Relaxed structures: Sc4PdAu2Ga

One point defect at a time was put into Sc4PdAu2Ga: Pd-on-Sc antisite (14-fold site); Sc-on-Pd antisite; Pd-on-Au antisite. The perfect cell has 32 atoms. Its lattice was held, and the atoms relaxed.

A neutral Pd-on-Sc antisite (14-fold site) in Sc4PdAu2Ga (R-3m), 32-atom cell, relaxed in r2SCAN:
{"group": "R3m", "cell": {"a": 9.494, "c": 23.223}, "sites": [["Au", "3a", 0, 0, 0.2368], ["Au", "3a", 0, 0, 0.751], ["Au", "9b", 0.008, 0.504, 0.7559], ["Au", "9b", 0.1745, 0.3491, 0.5842], ["Ga", "3a", 0, 0, 0.4878], ["Ga", "9b", 0.1676, 0.3352, 0.8367], ["Pd", "3a", 0, 0, 0.3699], ["Pd", "3a", 0, 0, 0.9953], ["Pd", "9b", 0.1802, 0.3605, 0.3315], ["Sc", "3a", 0, 0, 0.1199], ["Sc", "3a", 0, 0, 0.6228], ["Sc", "3a", 0, 0, 0.8761], ["Sc", "9b", 0.0017, 0.5008, 0.1209], ["Sc", "9b", 0.168, 0.336, 0.7069], ["Sc", "9b", 0.1707, 0.3414, 0.2107], ["Sc", "9b", 0.1824, 0.3649, 0.9666]]}

A neutral Pd-on-Sc antisite (14-fold site) in Sc4PdAu2Ga (R-3m), 32-atom cell, relaxed in PBEsol:
{"group": "R3m", "cell": {"a": 9.413, "c": 23.041}, "sites": [["Au", "3a", 0, 0, 0.2509], ["Au", "3a", 0, 0, 0.7368], ["Au", "9b", 0.0054, 0.5027, 0.2563], ["Au", "9b", 0.1748, 0.3497, 0.0836], ["Ga", "3a", 0, 0, 0.9879], ["Ga", "9b", 0.168, 0.336, 0.3367], ["Pd", "3a", 0, 0, 0.4948], ["Pd", "3a", 0, 0, 0.8699], ["Pd", "9b", 0.1794, 0.3588, 0.8321], ["Sc", "3a", 0, 0, 0.1227], ["Sc", "3a", 0, 0, 0.3754], ["Sc", "3a", 0, 0, 0.6195], ["Sc", "9b", 0.0012, 0.5006, 0.6209], ["Sc", "9b", 0.1683, 0.3365, 0.2067], ["Sc", "9b", 0.1707, 0.3413, 0.7112], ["Sc", "9b", 0.1819, 0.3638, 0.4666]]}

A neutral Sc-on-Pd antisite in Sc4PdAu2Ga (R-3m), 32-atom cell, relaxed in r2SCAN:
{"group": "R-3m", "cell": {"a": 9.494, "c": 23.223}, "sites": [["Au", "6c", 0, 0, 0.2477], ["Au", "18h", 0.0277, 0.5138, 0.7467], ["Ga", "3b", 0, 0, 0.5], ["Ga", "9d", 0, 0.5, 0.5], ["Pd", "9e", 0, 0.5, 0], ["Sc", "3a", 0, 0, 0], ["Sc", "6c", 0, 0, 0.13], ["Sc", "6c", 0, 0, 0.377], ["Sc", "18h", 0.0075, 0.5038, 0.1241], ["Sc", "18h", 0.0184, 0.5092, 0.374]]}

A neutral Sc-on-Pd antisite in Sc4PdAu2Ga (R-3m), 32-atom cell, relaxed in PBEsol:
{"group": "R-3m", "cell": {"a": 9.413, "c": 23.041}, "sites": [["Au", "6c", 0, 0, 0.2467], ["Au", "18h", 0.0221, 0.5111, 0.7493], ["Ga", "3b", 0, 0, 0.5], ["Ga", "9d", 0, 0.5, 0.5], ["Pd", "9e", 0, 0.5, 0], ["Sc", "3a", 0, 0, 0], ["Sc", "6c", 0, 0, 0.1291], ["Sc", "6c", 0, 0, 0.376], ["Sc", "18h", 0.0061, 0.503, 0.1234], ["Sc", "18h", 0.0164, 0.5082, 0.3734]]}

A neutral Pd-on-Au antisite in Sc4PdAu2Ga (R-3m), 32-atom cell, relaxed in r2SCAN:
{"group": "R3m", "cell": {"a": 9.494, "c": 23.223}, "sites": [["Au", "3a", 0, 0, 0.7456], ["Au", "9b", 0.1709, 0.3418, 0.5822], ["Au", "9b", 0.1715, 0.3429, 0.0889], ["Ga", "3a", 0, 0, 0.4966], ["Ga", "9b", 0.1719, 0.3438, 0.8354], ["Pd", "3a", 0, 0, 0.2356], ["Pd", "3a", 0, 0, 0.9911], ["Pd", "9b", 0.1702, 0.3404, 0.3367], ["Sc", "3a", 0, 0, 0.1192], ["Sc", "3a", 0, 0, 0.3707], ["Sc", "3a", 0, 0, 0.6244], ["Sc", "3a", 0, 0, 0.8734], ["Sc", "9b", 0.1667, 0.3335, 0.2126], ["Sc", "9b", 0.1687, 0.3374, 0.7072], ["Sc", "9b", 0.1688, 0.3377, 0.4575], ["Sc", "9b", 0.1698, 0.3396, 0.9606]]}

A neutral Pd-on-Au antisite in Sc4PdAu2Ga (R-3m), 32-atom cell, relaxed in PBEsol:
{"group": "R3m", "cell": {"a": 9.413, "c": 23.041}, "sites": [["Au", "3a", 0, 0, 0.7538], ["Au", "9b", 0.0002, 0.5001, 0.7543], ["Au", "9b", 0.1668, 0.3336, 0.5789], ["Ga", "3a", 0, 0, 0.5], ["Ga", "9b", 0.1676, 0.3351, 0.8339], ["Pd", "3a", 0, 0, 0.0001], ["Pd", "3a", 0, 0, 0.2436], ["Pd", "9b", 0.0016, 0.5008, 0.0002], ["Sc", "3a", 0, 0, 0.1233], ["Sc", "3a", 0, 0, 0.3716], ["Sc", "3a", 0, 0, 0.627], ["Sc", "3a", 0, 0, 0.8778], ["Sc", "9b", 0.0029, 0.5015, 0.8782], ["Sc", "9b", 0.1667, 0.3334, 0.4557], ["Sc", "9b", 0.1672, 0.3344, 0.7062], ["Sc", "9b", 0.1682, 0.3363, 0.96]]}
